Relaxed structures: ZrC

In ZrC, a fraction x of the Zr atoms was replaced by Hf. Every composition used one cell of 8 atoms with 4 of these sites, and the atoms and the lattice relaxed.

HfZr3C4 (Pm-3m), relaxed in PBEsol (VASP):
{"group": "Pm-3m", "cell": {"a": 4.654}, "sites": [["C", "1b", 0.5, 0.5, 0.5], ["C", "3d", 0, 0, 0.5], ["Hf", "1a", 0, 0, 0], ["Zr", "3c", 0, 0.5, 0.5]]}

HfZrC2 (P4/mmm), relaxed in PBEsol (VASP):
{"group": "P4/mmm", "cell": {"a": 3.279, "c": 4.638}, "sites": [["C", "1b", 0, 0, 0.5], ["C", "1c", 0.5, 0.5, 0], ["Hf", "1a", 0, 0, 0], ["Zr", "1d", 0.5, 0.5, 0.5]]}

Hf3ZrC4 (Pm-3m), relaxed in PBEsol (VASP):
{"group": "Pm-3m", "cell": {"a": 4.621}, "sites": [["C", "1a", 0, 0, 0], ["C", "3c", 0, 0.5, 0.5], ["Hf", "3d", 0, 0, 0.5], ["Zr", "1b", 0.5, 0.5, 0.5]]}
